Relaxed structures: CuSbF4

In CuSbF4 at 12 GPa, every Sb atom was replaced by P, As or Bi. Each began in the structure of CuSbF4, and the atoms and the lattice relaxed at 12 GPa within its symmetry.

CuSbF4 (Cmmm), at 12 GPa, relaxed in PBEsol (GPAW):
{"group": "Cmmm", "cell": {"a": 6.3, "b": 6.581, "c": 3.732}, "sites": [["Cu", "2c", 0, 0.5, 0.5], ["F", "4h", 0.1956, 0, 0.5], ["F", "4i", 0, 0.3172, 0], ["Sb", "2a", 0, 0, 0]]}

CuPF4 (Cmmm), at 12 GPa, spin-polarized, relaxed in PBEsol (GPAW):
{"group": "Cmmm", "cell": {"a": 6.226, "b": 6.336, "c": 3.401}, "sites": [["Cu", "2c", 0, 0.5, 0.5], ["F", "4g", 0.2066, 0.5, 0], ["F", "4j", 0, 0.1916, 0.5], ["P", "2a", 0, 0, 0]]}

CuAsF4 (Cmmm), at 12 GPa, spin-polarized, relaxed in PBEsol (GPAW):
{"group": "Cmmm", "cell": {"a": 6.405, "b": 6.429, "c": 3.439}, "sites": [["As", "2a", 0, 0, 0], ["Cu", "2c", 0, 0.5, 0.5], ["F", "4g", 0.1943, 0.5, 0], ["F", "4j", 0, 0.1938, 0.5]]}
